Orthorhombic Na2CdFeF7 from first principles

The starting structure is that of Na2ZnAlF7 (Imma), with Al replaced by Fe, and Zn replaced by Cd.

Method
VASP relaxed the atoms and the lattice in PBE+U, with PBE PAW potentials (F, Na_pv, Fe_pv, Cd), a 520 eV cutoff, Gaussian smearing of 0.05 eV, U = 5.3 eV on Fe d and 4×4×4 k-points along the computed cell's own vectors. r2SCAN was run once at that geometry, with no U, from the same starting spins. The spins are collinear and spin–orbit coupling is left out, so no moment has an orbital part. An atom's moment is the part within a sphere round it, so the atoms' moments needn't add up to the cell's. In a test, such moments on V to Ni lay typically 0.2 to 0.4 μB from measured ordered moments. In a test, a search of spin orders like the one below ended with antiparallel spins for three in four known antiferromagnets, and with parallel ones for seven in eight ferromagnets.

Computing times, on virtual CPUs of a shared Intel Xeon server
Method | k-points | Work | Runs | Total CPU time
PBE+U (VASP) | 4×4×4 | 1 cell of 22 atoms, relaxed | 4 | 2.6 h
r2SCAN (VASP) | 4×4×4 | 1 cell of 22 atoms, fixed geometry | 1 | 1.7 h
A total includes any relaxation, mostly from another method's geometry, and further runs for band edges, spin states, other properties or references, whose cells and meshes can differ.

A machine-learned potential finds that the relaxed structure, once disturbed, distorts and gains about 12 meV per atom or more. The PBE+U formation energy is against the pure elements, each relaxed by the same method but with no U on Fe. It includes the fitted corrections of Wang et al. (2021) that the Materials Project uses: −0.462 eV for each F and −2.256 eV for each Fe. In a test on known compounds, such values lay typically 0.05 eV per atom from measured enthalpies, and over 0.18 in one case of ten. It doesn't show whether the crystal is stable against other compounds.

Results
Net spin moment of the 22-atom cell: PBE+U gives 0.00 μB, r2SCAN gives 0.00 μB
Formation energy: PBE+U gives −2.732 eV/atom
Volume: PBE+U gives 14.85 Å³ per atom

In PBE+U the state given has antiparallel spins that cancel, and a gap at the computed k-points. Its spins started with sizes of 5 μB on Fe. The crystal was first relaxed from a start with parallel spins, and one other pattern of signs was then tried at that geometry. That lay 1 meV per atom of Fe below the first state, so it was relaxed in its turn and is the one given. The first had parallel spins, with a net moment of 10.00 μB for this cell. So small a difference leaves the true order open. The relaxation kept the symmetry of the atoms and their starting spins. Any distortions of under 0.02 Å were then averaged out.

Structure
The crystal is orthorhombic (Imma). Its 22-atom cell in POSCAR format:
Na2CdFeF7
1.0
-3.827 5.4614 3.9087
3.827 -5.4614 3.9087
3.827 5.4614 -3.9087
F Na Fe Cd
14 4 2 2
Direct
0.9273 0.3531 0.1948
0.6612 0.7327 0.9285
0.3417 0.2675 0.6948
0.6958 0.2673 0.4285
0.6583 0.7325 0.3052
0.3042 0.7327 0.5715
0.9273 0.7325 0.5742
0.1422 0.8922 0.25
0.8578 0.1078 0.75
0.0727 0.6469 0.8052
0.6583 0.3531 0.9258
0.0727 0.2675 0.4258
0.3417 0.6469 0.0742
0.3388 0.2673 0.0715
0 0 0
0.5 0.5 0.5
0.5 0 0
0.5 0 0.5
0.5 0.5 0
0 0.5 0.5
0 0 0.5
0 0.5 0

Spin moments in μB, in the same order of atoms:
PBE+U: −0.07 0.08 0.07 −0.08 0.07 −0.08 −0.07 0.00 0.00 −0.07 0.07 −0.07 0.07 0.08 0.00 0.00 0.00 0.00 4.43 −4.43 0.00 0.00
r2SCAN: −0.09 0.10 0.09 −0.10 0.09 −0.10 −0.09 0.00 0.00 −0.09 0.09 −0.09 0.09 0.10 0.00 0.00 0.00 0.00 4.29 −4.29 0.00 0.00